Relaxed structures: NbMo3As6

One point defect at a time was put into NbMo3As6: Nb-on-Mo antisite (next to 6 As); Nb-on-Mo antisite (next to 6 As, 3 Mo and 2 Nb); B interstitial. The perfect cell has 30 atoms. Its lattice was held, and the atoms relaxed.

A neutral Nb-on-Mo antisite (next to 6 As) in NbMo3As6 (Cm), 30-atom cell, relaxed in r2SCAN:
30
Lattice="-6.6581 -4.9973 -0.0195 -6.6581 4.9973 -0.0195 -1.2146 -4.9973 -8.0064" pbc="T T T"
As -6.482 -6.666 -7.677
As -13.128 -4.997 -7.683
As -6.482 -3.329 -7.677
Nb -10.593 -4.997 -6.966
Nb -3.948 -3.322 -6.952
Nb -10.607 -1.675 -6.972
As -8.37 -4.997 -5.573
As -1.728 -3.342 -5.496
As -8.386 -1.655 -5.515
Mo -6.569 -6.68 -5.037
As -4.634 -4.997 -5.021
As -11.272 -3.329 -5.03
Mo -6.568 -3.314 -5.037
As -4.613 -1.669 -5.011
Mo -6.558 0 -5.02
Nb -7.955 -4.997 -3.014
As -9.929 -3.304 -2.968
Mo -7.937 -1.637 -3.013
As -9.919 0 -2.984
Mo -7.937 1.637 -3.013
As -3.271 -1.693 -2.949
As -6.116 -3.307 -2.511
As -12.774 -1.691 -2.531
As -6.111 0 -2.505
Mo -3.962 -3.332 -1.096
Mo -10.62 -1.665 -1.115
Mo -3.956 0 -1.092
As -8.07 -1.661 -0.428
As -1.398 0 -0.365
As -8.07 1.661 -0.428

A neutral Nb-on-Mo antisite (next to 6 As) in NbMo3As6 (Cm), 30-atom cell, relaxed in PBEsol:
30
Lattice="-6.6343 -4.8727 -0.0343 -6.6343 4.8727 -0.0343 -1.2282 -4.8727 -7.9844" pbc="T T T"
As -13.133 -4.873 -7.671
As -6.51 -6.5 -7.648
As -6.51 -3.245 -7.648
Nb -10.585 -4.873 -6.976
Nb -10.6 -1.631 -6.976
Nb -3.966 -3.241 -6.942
As -8.397 -4.873 -5.577
As -1.78 -3.258 -5.485
As -8.415 -1.614 -5.519
Mo -6.566 -6.514 -5.036
As -4.63 -4.873 -5.006
As -11.244 -3.248 -5.034
Mo -6.566 -3.232 -5.036
As -4.61 -1.625 -5
Mo -6.558 0 -5.02
Nb -7.916 -4.873 -3.027
As -9.895 -3.226 -2.988
Mo -7.906 -1.603 -3.021
As -3.261 -1.646 -2.953
As -9.885 0 -3
Mo -7.906 1.603 -3.021
As -6.058 -3.226 -2.514
As -12.692 -1.647 -2.549
As -6.058 0 -2.511
Mo -3.932 -3.25 -1.099
Mo -10.566 -1.623 -1.133
Mo -3.93 0 -1.096
As -8.007 -1.623 -0.46
As -8.007 1.623 -0.46
As -1.362 0 -0.387

A neutral Nb-on-Mo antisite (next to 6 As, 3 Mo and 2 Nb) in NbMo3As6 (Cm), 30-atom cell, relaxed in r2SCAN:
30
Lattice="-6.6581 -4.9973 -0.0195 -6.6581 4.9973 -0.0195 -1.2146 -4.9973 -8.0064" pbc="T T T"
As -13.146 -4.997 -7.682
As -6.469 -6.688 -7.64
As -6.469 -3.306 -7.64
Nb -10.602 -4.997 -6.969
Nb -10.59 -1.666 -6.95
Nb -3.932 -3.331 -6.931
As -8.377 -4.997 -5.519
As -1.72 -3.334 -5.498
As -8.378 -1.663 -5.518
Mo -6.568 -6.669 -5.018
As -4.616 -4.997 -5.015
As -11.275 -3.331 -5.039
Mo -6.568 -3.325 -5.018
As -4.617 -1.667 -5.02
Mo -6.568 0 -5.019
Mo -7.949 -4.997 -3.018
As -9.906 -3.303 -3
Mo -7.949 -1.663 -3.018
As -3.248 -1.694 -2.981
As -9.918 0 -2.977
Mo -7.949 1.663 -3.018
As -6.134 -3.335 -2.513
As -12.793 -1.662 -2.533
As -6.145 0 -2.526
Mo -3.965 -3.345 -1.103
Mo -10.623 -1.652 -1.122
Nb -3.944 0 -1.115
As -8.086 -1.668 -0.441
As -1.374 0 -0.398
As -8.086 1.668 -0.441

A neutral Nb-on-Mo antisite (next to 6 As, 3 Mo and 2 Nb) in NbMo3As6 (Cm), 30-atom cell, relaxed in PBEsol:
30
Lattice="-6.6343 -4.8727 -0.0343 -6.6343 4.8727 -0.0343 -1.2282 -4.8727 -7.9844" pbc="T T T"
As -13.143 -4.873 -7.669
As -6.507 -6.523 -7.621
As -6.507 -3.223 -7.621
Nb -10.592 -4.873 -6.969
Nb -10.586 -1.622 -6.96
Nb -3.952 -3.251 -6.926
As -8.401 -4.873 -5.527
As -1.77 -3.25 -5.491
As -8.405 -1.622 -5.525
Mo -6.566 -6.502 -5.02
As -4.614 -4.873 -5.002
As -11.248 -3.249 -5.043
Mo -6.566 -3.244 -5.02
As -4.614 -1.624 -5.009
Mo -6.57 0 -5.02
Mo -7.916 -4.873 -3.024
As -9.874 -3.221 -3.018
As -3.24 -1.652 -2.983
Mo -7.913 -1.619 -3.026
As -9.886 0 -2.994
Mo -7.913 1.619 -3.026
As -6.079 -3.251 -2.515
As -12.714 -1.622 -2.55
As -6.082 0 -2.528
Mo -3.939 -3.26 -1.108
Mo -10.573 -1.612 -1.142
Nb -3.908 0 -1.108
As -8.019 -1.624 -0.468
As -8.019 1.624 -0.468
As -1.334 0 -0.412

A neutral B interstitial in NbMo3As6 (Cm), 30-atom cell, relaxed in r2SCAN:
31
Lattice="-6.6581 -4.9973 -0.0195 -6.6581 4.9973 -0.0195 -1.2146 -4.9973 -8.0064" pbc="T T T"
As -6.431 -6.75 -7.65
As -6.431 -3.352 -7.65
As -13.062 -5.051 -7.625
Nb -10.506 -5.051 -6.92
Nb -3.926 -3.368 -6.917
Nb -10.584 -1.737 -6.937
As -8.337 -5.051 -5.432
As -1.733 -3.411 -5.42
As -8.392 -1.694 -5.44
As -4.721 -5.051 -5.121
Mo -6.55 -6.804 -5.002
As -11.236 -3.402 -4.995
Mo -6.55 -3.298 -5.002
As -4.578 -1.703 -4.975
Mo -6.538 -0.054 -4.979
As -10.023 -0.054 -3.128
Mo -7.926 -5.051 -2.955
As -9.865 -3.378 -2.942
As -3.206 -1.727 -2.923
Mo -7.984 -1.603 -2.902
Mo -7.984 1.496 -2.902
As -12.764 -1.733 -2.555
As -6.105 -3.372 -2.535
As -6.014 -0.054 -2.54
Mo -10.579 -1.649 -1.168
B -8.839 -0.054 -1.202
Mo -3.921 -3.455 -1.148
Mo -3.934 -0.054 -1.064
As -7.935 -1.814 -0.356
As -1.413 -0.054 -0.385
As -7.935 1.707 -0.356

A neutral B interstitial in NbMo3As6 (Cm), 30-atom cell, relaxed in PBEsol:
31
Lattice="-6.6343 -4.8727 -0.0343 -6.6343 4.8727 -0.0343 -1.2282 -4.8727 -7.9844" pbc="T T T"
As -6.452 -6.577 -7.618
As -13.069 -4.925 -7.62
As -6.452 -3.273 -7.618
Nb -10.495 -4.925 -6.934
Nb -3.935 -3.287 -6.903
Nb -10.57 -1.691 -6.938
As -8.359 -4.925 -5.454
As -8.407 -1.652 -5.451
As -1.773 -3.326 -5.417
As -4.716 -4.925 -5.1
Mo -6.553 -6.621 -4.998
As -11.213 -3.317 -5.005
Mo -6.553 -3.23 -4.998
As -4.579 -1.661 -4.971
Mo -6.534 -0.052 -4.98
As -9.982 -0.052 -3.145
Mo -7.897 -4.925 -2.968
As -9.838 -3.3 -2.969
As -3.204 -1.677 -2.935
Mo -7.946 -1.587 -2.91
Mo -7.946 1.482 -2.91
As -12.69 -1.689 -2.563
As -6.056 -3.289 -2.528
As -5.978 -0.052 -2.533
Mo -3.9 -3.356 -1.152
Mo -10.534 -1.622 -1.187
B -8.809 -0.052 -1.226
Mo -3.908 -0.052 -1.077
As -7.871 -1.793 -0.375
As -1.373 -0.052 -0.402
As -7.871 1.688 -0.375
